Crystal record: Ba2Sc4ZrTiO12 (Pm)

This crystal was modelled from BaSc2HfO6 (Pmc21; itself made from GdScO3 by substitution) by replacing 50% of the Hf by Zr in an ordered pattern, then replacing Hf by Ti.

How was it computed?
The geometry is from PBEsol (VASP, 520 eV cutoff) under symmetry constraints. Single-point runs followed with the hybrid HSE03 (VASP). Values from the machine-learned potential MACE-MPA-0 follow a separate relaxation.

Computing times, on virtual CPUs of a shared server
Method | k-points | One run
PBEsol (VASP) | 4×6×6 | 3.7 min on 8 CPUs
r2SCAN (VASP) | 4×6×6 | 4.6 min on 16 CPUs
HSE03 (VASP) | 2×3×3 | 14 min on 16 CPUs
MACE-MPA-0 | n/a | under 1 s on 1 CPU
One run is the wall time to compute the 20-atom cell from scratch, at fixed geometry with those k-points, plus any analysis of its bands, orbitals and charges, which differs between methods.

Where are the atoms?
Monoclinic, Pm (No. 6), with a = 5.417 Å, b = 8.095 Å, c = 5.689 Å, β = 92.9°
O 2c (0.443, 0.346, 0.682), 2c (0.914, 0.257, 0.820), 2c (0.585, 0.333, 0.162), 2c (0.101, 0.266, 0.342), 1a (0.723, 0, 0.480), 1b (0.112, 1/2, 0.080), 1a (0.271, 0, 0.009), 1b (0.895, 1/2, 0.555)
Sc 2c (0.750, 0.263, 0.483), 2c (0.244, 0.267, 0.003)
Ba 1a (0.241, 0, 0.535), 1a (0.755, 0, 0.012)
Zr 1b (0.731, 1/2, 0.912)
Ti 1b (0.200, 1/2, 0.433)

What is known of its stability?
At 0 K, MACE-MPA-0 finds a vibration that is very soft or unstable.

What does the calculation predict?
Method | Band gap (eV) | Formation energy (eV/atom) | Volume per atom (Å³)
PBEsol | 2.54 | −3.282 | 12.46
HSE03 | 3.88 | n/a | n/a
MACE-MPA-0 | n/a | −3.299 | 13.18

In PBEsol the gap is nearly direct; the valence edge is mainly O p; the conduction edge is mainly Ti d.